Tetragonal IrRh6Zn from first principles

The starting structure is a calculated one from the Alexandria database (agm003767178).

Structure relaxed by r2SCAN in our DFT code. Relaxed separately: the hybrid HSE06 (our DFT code), PBEsol (our DFT code) and the machine-learned potential PET-OMAD-S.

Computing times, on virtual CPUs of a shared AMD EPYC server
Method | k-points | One run
r2SCAN (our DFT code) | 11×11×5 | 49 s on 1 CPU
PBEsol (our DFT code) | 11×11×5 | 29 s on 1 CPU
TM (VASP) | 11×11×5 | not given
r2SCAN+SOC (our DFT code) | 11×11×5 | 70 s on 2 CPUs
HSE06 (our DFT code) | 9×9×4 | 42 s on 6 CPUs
PET-OMAD-S | n/a | under 1 s on 1 CPU
One run is the wall time to compute the 8-atom cell from scratch, at fixed geometry with those k-points, plus any analysis of its bands, orbitals and charges, which differs between methods.

HSE06 tends to make a metal's bands too wide and its moments too large, so a GGA is often nearer to measurement. The density of states is a broadened average over interpolated bands, and can be 20% or more from the value at the Fermi level itself. A review of the runs doubts the density of states, as the average over energy may be far from the value at the Fermi level itself, and can even change the other way.

The crystal is tetragonal (P4/mmm). Its primitive cell in extended XYZ format, in Å:
8
Lattice="3.7999 0 0 0 3.7999 0 0 0 7.6178" pbc="T T T"
Zn 1.9 1.9 3.809
Rh 0 0 0
Rh 0 0 3.809
Rh 0 1.9 1.88
Rh 0 1.9 5.738
Rh 1.9 0 1.88
Rh 1.9 0 5.738
Ir 1.9 1.9 0

Property | Method and value
Volume per atom (Å³) | r2SCAN gives 13.75, HSE06 gives 13.58, PBEsol gives 13.55, PET-OMAD-S gives 13.53
Bulk modulus (GPa) | r2SCAN gives 264, HSE06 gives 270, PBEsol gives 275, PET-OMAD-S gives 255
Density of states at E_F (states/eV per atom) | r2SCAN gives 0.90, HSE06 gives 0.57, PBEsol gives 0.96
Shear modulus (GPa) | r2SCAN gives 138, HSE06 gives 151, PBEsol gives 144, PET-OMAD-S gives 149
Debye temperature from elasticity (K) | r2SCAN gives 448, HSE06 gives 467, PBEsol gives 456, PET-OMAD-S gives 462
Highest phonon at Γ (cm⁻¹) | HSE06 gives 246, PBEsol gives 241, PET-OMAD-S gives 234

It has no band gap in r2SCAN, and the states at the Fermi level are mainly Rh d. It has none in HSE06 either.

At 0 K, PBEsol finds no imaginary vibration at the zone centre.